Relaxed structures: Ba3In2O5F2

In Ba3In2O5F2, every In atom was replaced by Sc or Y. Each began in the structure of Ba3In2O5F2, and the atoms and the lattice relaxed within its symmetry.

Ba3In2O5F2 (I4/mmm), relaxed in PBEsol (Quantum ESPRESSO):
{"group": "I4/mmm", "cell": {"a": 4.182, "c": 22.626}, "sites": [["Ba", "2b", 0, 0, 0.5], ["Ba", "4e", 0, 0, 0.3234], ["F", "4e", 0, 0, 0.2044], ["In", "4e", 0, 0, 0.0919], ["O", "2a", 0, 0, 0], ["O", "8g", 0, 0.5, 0.1039]]}

Ba3In2O5F2 (I4/mmm), relaxed in LAK (VASP):
{"group": "I4/mmm", "cell": {"a": 4.234, "c": 22.947}, "sites": [["Ba", "2b", 0, 0, 0.5], ["Ba", "4e", 0, 0, 0.3226], ["F", "4e", 0, 0, 0.2045], ["In", "4e", 0, 0, 0.092], ["O", "2a", 0, 0, 0], ["O", "8g", 0, 0.5, 0.1045]]}

Ba3In2O5F2 (I4/mmm), relaxed in LDA (SIESTA):
{"group": "I4/mmm", "cell": {"a": 4.161, "c": 22.302}, "sites": [["Ba", "2b", 0, 0, 0.5], ["Ba", "4e", 0, 0, 0.3224], ["F", "4e", 0, 0, 0.2038], ["In", "4e", 0, 0, 0.0929], ["O", "2a", 0, 0, 0], ["O", "8g", 0, 0.5, 0.1051]]}

Ba3Sc2O5F2 (I4/mmm), relaxed in LAK (VASP):
{"group": "I4/mmm", "cell": {"a": 4.193, "c": 22.288}, "sites": [["Ba", "2b", 0, 0, 0.5], ["Ba", "4e", 0, 0, 0.3236], ["F", "4e", 0, 0, 0.2003], ["O", "2a", 0, 0, 0], ["O", "8g", 0, 0.5, 0.1021], ["Sc", "4e", 0, 0, 0.091]]}

Ba3Sc2O5F2 (I4/mmm), relaxed in LDA (SIESTA):
{"group": "I4/mmm", "cell": {"a": 4.089, "c": 21.731}, "sites": [["Ba", "2b", 0, 0, 0.5], ["Ba", "4e", 0, 0, 0.3233], ["F", "4e", 0, 0, 0.2], ["O", "2a", 0, 0, 0], ["O", "8g", 0, 0.5, 0.1019], ["Sc", "4e", 0, 0, 0.0909]]}

Ba3Y2O5F2 (I4/mmm), unstable to distortion according to a learned potential, relaxed in LAK (VASP):
{"group": "I4/mmm", "cell": {"a": 4.427, "c": 22.675}, "sites": [["Ba", "2b", 0, 0, 0.5], ["Ba", "4e", 0, 0, 0.3228], ["F", "4e", 0, 0, 0.2052], ["O", "2a", 0, 0, 0], ["O", "8g", 0, 0.5, 0.1077], ["Y", "4e", 0, 0, 0.0957]]}

Ba3Y2O5F2 (I4/mmm), unstable to distortion according to a learned potential, relaxed in LDA (SIESTA):
{"group": "I4/mmm", "cell": {"a": 4.324, "c": 22.156}, "sites": [["Ba", "2b", 0, 0, 0.5], ["Ba", "4e", 0, 0, 0.3223], ["F", "4e", 0, 0, 0.205], ["O", "2a", 0, 0, 0], ["O", "8g", 0, 0.5, 0.1083], ["Y", "4e", 0, 0, 0.0959]]}

Ba3Y2O5F2 (I4/mmm), held on the lattice of Ba3In2O5F2, relaxed in PBEsol (Quantum ESPRESSO):
{"group": "I4/mmm", "cell": {"a": 4.182, "c": 22.624}, "sites": [["Ba", "2b", 0, 0, 0.5], ["Ba", "4e", 0, 0, 0.3199], ["F", "4e", 0, 0, 0.2048], ["O", "2a", 0, 0, 0], ["O", "8g", 0, 0.5, 0.1103], ["Y", "4e", 0, 0, 0.0945]]}

Ba3Y2O5F2 (I4/mmm), held on the lattice of Ba3In2O5F2, relaxed in LAK (VASP):
{"group": "I4/mmm", "cell": {"a": 4.234, "c": 22.938}, "sites": [["Ba", "2b", 0, 0, 0.5], ["Ba", "4e", 0, 0, 0.3196], ["F", "4e", 0, 0, 0.2049], ["O", "2a", 0, 0, 0], ["O", "8g", 0, 0.5, 0.11], ["Y", "4e", 0, 0, 0.0946]]}

Ba3Y2O5F2 (I4/mmm), held on the lattice of Ba3In2O5F2, relaxed in LDA (SIESTA):
{"group": "I4/mmm", "cell": {"a": 4.162, "c": 22.301}, "sites": [["Ba", "2b", 0, 0, 0.5], ["Ba", "4e", 0, 0, 0.3192], ["F", "4e", 0, 0, 0.2043], ["O", "2a", 0, 0, 0], ["O", "8g", 0, 0.5, 0.1106], ["Y", "4e", 0, 0, 0.0949]]}
